Relaxed structures: Sr3HfZrO7

In Sr3HfZrO7, every Sr atom was replaced by Ba or Pb. Each began in the structure of Sr3HfZrO7, and the atoms and the lattice relaxed within its symmetry.

Ba3HfZrO7 (I4mm), held on the lattice of Sr3HfZrO7, relaxed in PBEsol (VASP):
{"group": "I4mm", "cell": {"a": 4.105, "c": 20.819}, "sites": [["Ba", "2a", 0, 0, 0.3142], ["Ba", "2a", 0, 0, 0.5003], ["Ba", "2a", 0, 0, 0.6852], ["Hf", "2a", 0, 0, 0.098], ["O", "2a", 0, 0, 0.0007], ["O", "2a", 0, 0, 0.1952], ["O", "2a", 0, 0, 0.804], ["O", "4b", 0, 0.5, 0.096], ["O", "4b", 0, 0.5, 0.4042], ["Zr", "2a", 0, 0, 0.9021]]}
